Crystal record: In2GaBi3 (I-4m2)

This crystal was built from In2GaSb3 (I-4m2; itself made from InSb by substitution) by replacing Sb by Bi.

Method
r2SCAN: meta-GGA DFT (our DFT code), gave the structure
PBEsol: plane-wave DFT (our DFT code), relaxed for itself

Computing times, on virtual CPUs of a shared AMD EPYC server
Method | k-points | One run
r2SCAN (our DFT code) | 8×8×8 | 95 s on 1 CPU
PBEsol (our DFT code) | 8×8×8 | 64 s on 1 CPU
TASK (VASP) | 8×8×8 | not given
r2SCAN+SOC (our DFT code) | 8×8×8 | 2.3 min on 2 CPUs
HSEsol (our DFT code) | 4×4×4 | 74 s on 2 CPUs
HSE06 (our DFT code) | 8×8×8 | 2.6 min on 16 CPUs
One run is the wall time to compute the 6-atom cell from scratch, at fixed geometry with those k-points, plus any analysis of its bands, orbitals and charges, which differs between methods.

For the thermal conductivity, force constants were fitted to randomly displaced supercells, with k-meshes of their own, for the phonons' Boltzmann equation with three-phonon, four-phonon and isotope scattering. The crystal is perfect, ordered and at its 0 K volume, and conduction and scattering by electrons are left out. With r2SCAN or PBEsol, half of about 90 measured crystals came within a fifth and nine in ten within a factor of 2, not counting the softest and most anharmonic, for which no value is given. Where a gap was too narrow for Born charges, long-range dipole forces are left out, which in tests changed a value by up to about 10%. A random alloy can conduct several times less than an ordered one, and tens of times less if its masses differ widely. A learned potential lacks long-range dipole forces, and is typically 10 to 25% from DFT.

Structure
data_In2GaBi3
_symmetry_space_group_name_H-M 'I-4m2'
_symmetry_Int_Tables_number 119
_cell_length_a 4.681
_cell_length_b 4.681
_cell_length_c 19.913
_cell_angle_alpha 90
_cell_angle_beta 90
_cell_angle_gamma 90
loop_
_atom_site_label
_atom_site_fract_x
_atom_site_fract_y
_atom_site_fract_z
Ga1 0 0 0.5
In1 0 0 0.1634
Bi1 0.5 0 0.0763
Bi2 0 0.5 0.25

Properties
Property | Method and value
Formation energy (eV/atom) | r2SCAN gives −0.050, PBEsol gives 0.064
Volume per atom (Å³) | r2SCAN gives 36.35, PBEsol gives 35.82
Mean lattice thermal conductivity at 300 K (W/(m K)) | r2SCAN gives 5.2, PBEsol gives 3.0
Bulk modulus (GPa) | PBEsol gives 38

It has no band gap in r2SCAN. It has none in HSE06 either.

Stability
At 0 K, r2SCAN finds no imaginary vibration at the zone centre.